Relaxed structures: TaW3S7Te

In TaW3S7Te, every Ta atom was replaced by Mo or Re. Each began in the structure of TaW3S7Te, and the atoms and the lattice relaxed within its symmetry.

TaW3S7Te (P3m1), relaxed in rev-vdW-DF2 (VASP):
{"group": "P3m1", "cell": {"a": 3.25, "c": 25.09}, "sites": [["S", "1b", "1/3", "2/3", 0.315], ["S", "1b", "1/3", "2/3", 0.4385], ["S", "1b", "1/3", "2/3", 0.8032], ["S", "1c", "2/3", "1/3", 0.0707], ["S", "1c", "2/3", "1/3", 0.1943], ["S", "1c", "2/3", "1/3", 0.5577], ["S", "1c", "2/3", "1/3", 0.6845], ["Ta", "1b", "1/3", "2/3", 0.6212], ["Te", "1b", "1/3", "2/3", 0.942], ["W", "1b", "1/3", "2/3", 0.1325], ["W", "1c", "2/3", "1/3", 0.3768], ["W", "1c", "2/3", "1/3", 0.8637]]}

MoW3S7Te (P3m1), relaxed in rev-vdW-DF2 (VASP):
{"group": "P3m1", "cell": {"a": 3.212, "c": 25.191}, "sites": [["Mo", "1b", "1/3", "2/3", 0.621], ["S", "1b", "1/3", "2/3", 0.315], ["S", "1b", "1/3", "2/3", 0.4391], ["S", "1b", "1/3", "2/3", 0.8025], ["S", "1c", "2/3", "1/3", 0.0704], ["S", "1c", "2/3", "1/3", 0.1945], ["S", "1c", "2/3", "1/3", 0.5593], ["S", "1c", "2/3", "1/3", 0.6827], ["Te", "1b", "1/3", "2/3", 0.9422], ["W", "1b", "1/3", "2/3", 0.1325], ["W", "1c", "2/3", "1/3", 0.3771], ["W", "1c", "2/3", "1/3", 0.8636]]}
